Relaxed structures: ZrTiSe4

In ZrTiSe4, one Ti atom in 4 was replaced by Li or Re. All runs used one cell of 24 atoms, in which the atoms and the lattice relaxed.

Li substituting for Ti in ZrTiSe4 (P2/m), 1 in 4, relaxed in r2SCAN+D3(BJ):
{"group": "C2/m", "cell": {"a": 11.933, "b": 14.814, "c": 8.706, "beta": 133.08}, "sites": [["Li", "2d", 0, 0.5, 0.5], ["Se", "4i", 0.0322, 0, 0.8242], ["Se", "4i", 0.0346, 0.5, 0.8401], ["Se", "8j", 0.0298, 0.2483, 0.8212], ["Se", "8j", 0.2015, 0.1234, 0.6512], ["Se", "8j", 0.2083, 0.3653, 0.6614], ["Ti", "2c", 0, 0, 0.5], ["Ti", "4h", 0, 0.2507, 0.5], ["Zr", "8j", 0.2436, 0.3762, 0.9905]]}

Li substituting for Ti in ZrTiSe4 (P2/m), 1 in 4, relaxed in rVV10:
{"group": "C2/m", "cell": {"a": 12.036, "b": 14.983, "c": 8.797, "beta": 132.99}, "sites": [["Li", "2c", 0, 0, 0.5], ["Se", "4i", 0.0311, 0.5, 0.8247], ["Se", "4i", 0.0331, 0, 0.8397], ["Se", "8j", 0.0286, 0.2515, 0.8214], ["Se", "8j", 0.2028, 0.3766, 0.6515], ["Se", "8j", 0.2099, 0.1344, 0.6617], ["Ti", "2d", 0, 0.5, 0.5], ["Ti", "4h", 0, 0.2492, 0.5], ["Zr", "8j", 0.2434, 0.1238, 0.9901]]}

Li substituting for Ti in ZrTiSe4 (P2/m), 1 in 4, relaxed in HSE06+D3(BJ) (doubtful: this method may have relaxed the cell to another structure than the given one):
{"group": "C2/m", "cell": {"a": 11.368, "b": 14.54, "c": 8.313, "beta": 130.47}, "sites": [["Li", "2c", 0, 0, 0.5], ["Se", "4i", 0.0256, 0, 0.8803], ["Se", "4i", 0.0311, 0.5, 0.8317], ["Se", "8j", 0.0269, 0.2499, 0.8281], ["Se", "8j", 0.199, 0.3739, 0.6357], ["Se", "8j", 0.206, 0.1249, 0.6591], ["Ti", "2d", 0, 0.5, 0.5], ["Ti", "4h", 0, 0.2444, 0.5], ["Zr", "8j", 0.2487, 0.3729, 0.9961]]}

Re substituting for Ti in ZrTiSe4 (P2/m), 1 in 4, spin-polarized, relaxed in r2SCAN+D3(BJ):
{"group": "C2/m", "cell": {"a": 12.231, "b": 14.662, "c": 8.784, "beta": 134.04}, "sites": [["Re", "2d", 0, 0.5, 0.5], ["Se", "4i", 0.2094, 0, 0.1811], ["Se", "4i", 0.2098, 0.5, 0.1763], ["Se", "8j", 0.045, 0.1244, 0.3429], ["Se", "8j", 0.051, 0.3752, 0.3501], ["Se", "8j", 0.2112, 0.2502, 0.1786], ["Ti", "2c", 0, 0, 0.5], ["Ti", "4h", 0, 0.2454, 0.5], ["Zr", "8j", 0.2438, 0.3757, 0.9907]]}

Re substituting for Ti in ZrTiSe4 (P2/m), 1 in 4, spin-polarized, relaxed in rVV10:
{"group": "C2/m", "cell": {"a": 12.285, "b": 14.771, "c": 8.831, "beta": 133.96}, "sites": [["Re", "2c", 0, 0, 0.5], ["Se", "4i", 0.2058, 0.5, 0.181], ["Se", "4i", 0.2068, 0, 0.175], ["Se", "8j", 0.0471, 0.3757, 0.3425], ["Se", "8j", 0.0541, 0.1249, 0.35], ["Se", "8j", 0.2085, 0.2496, 0.1783], ["Ti", "2d", 0, 0.5, 0.5], ["Ti", "4h", 0, 0.2545, 0.5], ["Zr", "8j", 0.2428, 0.124, 0.988]]}

Re substituting for Ti in ZrTiSe4 (P2/m), 1 in 4, spin-polarized, relaxed in HSE06+D3(BJ):
{"group": "C2/m", "cell": {"a": 11.764, "b": 14.405, "c": 8.54, "beta": 133.4}, "sites": [["Re", "2c", 0, 0, 0.5], ["Se", "4i", 0.2029, 0.5, 0.1806], ["Se", "4i", 0.2044, 0, 0.1769], ["Se", "8j", 0.0504, 0.3755, 0.3435], ["Se", "8j", 0.0564, 0.1253, 0.3493], ["Se", "8j", 0.2058, 0.2499, 0.1795], ["Ti", "2d", 0, 0.5, 0.5], ["Ti", "4h", 0, 0.2533, 0.5], ["Zr", "8j", 0.2444, 0.1242, 0.9911]]}
